Magnetic moments of Sr2Ni3O5 (Immm)

The starting structure is that of Sr2Cu3O5 (Immm), with Cu replaced by Ni.

Method
VASP relaxed the atoms and the lattice in PBE+U, with PBE PAW potentials (O, Ni_pv, Sr_sv), a 520 eV cutoff, Gaussian smearing of 0.05 eV, U = 6.2 eV on Ni d and 5×5×5 k-points along the computed cell's own vectors. r2SCAN was run once at that geometry, with no U, from the same starting spins. The spins are collinear and spin–orbit coupling is left out, so no moment has an orbital part. An atom's moment is the part within a sphere round it, so the atoms' moments needn't add up to the cell's. In a test, such moments on V to Ni lay typically 0.2 to 0.4 μB from measured ordered moments. In a test, a search of spin orders like the one below ended with antiparallel spins for three in four known antiferromagnets, and with parallel ones for seven in eight ferromagnets.

Computing times, on virtual CPUs of a shared Intel Xeon server
Method | k-points | Work | Runs | Total CPU time
PBE+U (VASP) | 5×5×5 | 1 cell of 20 atoms, relaxed | 9 | 9.8 h
r2SCAN (VASP) | 5×5×5 | 1 cell of 20 atoms, fixed geometry | 1 | 1.7 h
A total includes any relaxation, mostly from another method's geometry, and further runs for band edges, spin states, other properties or references, whose cells and meshes can differ.

The PBE+U formation energy is against the pure elements, each relaxed by the same method but with no U on Ni. It includes the fitted corrections of Wang et al. (2021) that the Materials Project uses: −0.687 eV for each O and −2.541 eV for each Ni. In a test on known compounds, such values lay typically 0.05 eV per atom from measured enthalpies, and over 0.18 in one case of ten. It doesn't show whether the crystal is stable against other compounds.

Structure
The crystal is orthorhombic (Immm). Its 20-atom cell in POSCAR format:
Sr2Ni3O5
1.0
3.3965 -4.0263 0
3.3965 4.0263 0
-1.6983 2.0132 9.2186
O Ni Sr
10 6 4
Direct
0.1033 0 0.2066
0.8967 0 0.7934
0.75 0.25 0
0.5296 0.25 0.5592
0.4704 0.75 0.4408
0.6033 0.5 0.2066
0.3967 0.5 0.7934
0.25 0.75 0
0.0296 0.75 0.5592
0.9704 0.25 0.4408
0 0 0
0.7863 0 0.5726
0.2137 0 0.4274
0.5 0.5 0
0.2863 0.5 0.5726
0.7137 0.5 0.4274
0.3958 0 0.7917
0.6042 0 0.2083
0.8958 0.5 0.7917
0.1042 0.5 0.2083

Spin moments in μB, in the same order of atoms:
PBE+U: 0.04 0.04 0.00 0.00 0.00 −0.04 −0.04 0.00 0.00 0.00 0.03 1.74 1.74 −0.03 −1.74 −1.74 0.00 0.00 0.00 0.00
r2SCAN: 0.07 0.07 0.00 0.00 0.00 −0.07 −0.07 0.00 0.00 0.00 0.05 1.55 1.55 −0.05 −1.55 −1.55 0.00 0.00 0.00 0.00

Results
Property | Method and value
Net spin moment of the 20-atom cell | PBE+U gives 0.00 μB, r2SCAN gives 0.00 μB
Formation energy | PBE+U gives −1.837 eV/atom
Volume | PBE+U gives 12.61 Å³ per atom

In PBE+U the state given has antiparallel spins that cancel, and a gap at the computed k-points. Its spins started with sizes of 3 μB on some of the Ni. The cell was doubled to hold this order. The crystal was first relaxed from a start with parallel spins, and two other patterns of signs were then tried at that geometry. The lower lay 24 meV per atom of Ni below the first state, so it was relaxed in its turn and is the one given. The first had parallel spins, with a net moment of 8.00 μB for this cell. An order that wasn't tried may lie lower. The relaxation kept the symmetry of the atoms and their starting spins. Any distortions of under 0.02 Å were then averaged out.